Relaxed structures: URh2Ge2

In URh2Ge2, every Ge atom was replaced by Si, Sn or Pb. Each began in the structure of URh2Ge2, and the atoms and the lattice relaxed within its symmetry.

URh2Ge2 (I4/mmm), spin-polarized, relaxed in rVV10 (our DFT code):
{"group": "I4/mmm", "cell": {"a": 4.177, "c": 10.421}, "sites": [["Ge", "4e", 0, 0, 0.3807], ["Rh", "4d", 0, 0.5, 0.25], ["U", "2a", 0, 0, 0]]}

URh2Ge2 (I4/mmm), spin-polarized, relaxed in HSE06 (our DFT code):
{"group": "I4/mmm", "cell": {"a": 4.131, "c": 10.303}, "sites": [["Ge", "4e", 0, 0, 0.3776], ["Rh", "4d", 0, 0.5, 0.25], ["U", "2a", 0, 0, 0]]}

URh2Si2 (I4/mmm), spin-polarized, relaxed in PBEsol (VASP):
{"group": "I4/mmm", "cell": {"a": 3.96, "c": 10.01}, "sites": [["Rh", "4d", 0, 0.5, 0.25], ["Si", "4e", 0, 0, 0.3837], ["U", "2a", 0, 0, 0]]}

URh2Si2 (I4/mmm), spin-polarized, relaxed in rVV10 (our DFT code):
{"group": "I4/mmm", "cell": {"a": 4.066, "c": 10.095}, "sites": [["Rh", "4d", 0, 0.5, 0.25], ["Si", "4e", 0, 0, 0.383], ["U", "2a", 0, 0, 0]]}

URh2Si2 (I4/mmm), spin-polarized, relaxed in r2SCAN (our DFT code):
{"group": "I4/mmm", "cell": {"a": 4.055, "c": 9.988}, "sites": [["Rh", "4d", 0, 0.5, 0.25], ["Si", "4e", 0, 0, 0.3797], ["U", "2a", 0, 0, 0]]}

URh2Si2 (I4/mmm), spin-polarized, relaxed in HSE06 (our DFT code):
{"group": "I4/mmm", "cell": {"a": 4.028, "c": 9.995}, "sites": [["Rh", "4d", 0, 0.5, 0.25], ["Si", "4e", 0, 0, 0.3791], ["U", "2a", 0, 0, 0]]}

URh2Sn2 (I4/mmm), spin-polarized, not the ground state, unstable to distortion according to a learned potential, relaxed in HSE06 (our DFT code):
{"group": "I4/mmm", "cell": {"a": 4.322, "c": 11.418}, "sites": [["Rh", "4d", 0, 0.5, 0.25], ["Sn", "4e", 0, 0, 0.3731], ["U", "2a", 0, 0, 0]]}

URh2Pb2 (I4/mmm), spin-polarized, unstable to distortion according to a learned potential, relaxed in rVV10 (our DFT code):
{"group": "I4/mmm", "cell": {"a": 4.401, "c": 12.252}, "sites": [["Pb", "4e", 0, 0, 0.3764], ["Rh", "4d", 0, 0.5, 0.25], ["U", "2a", 0, 0, 0]]}

URh2Pb2 (I4/mmm), spin-polarized, unstable to distortion according to a learned potential, relaxed in HSE06 (our DFT code):
{"group": "I4/mmm", "cell": {"a": 4.375, "c": 11.905}, "sites": [["Pb", "4e", 0, 0, 0.3737], ["Rh", "4d", 0, 0.5, 0.25], ["U", "2a", 0, 0, 0]]}
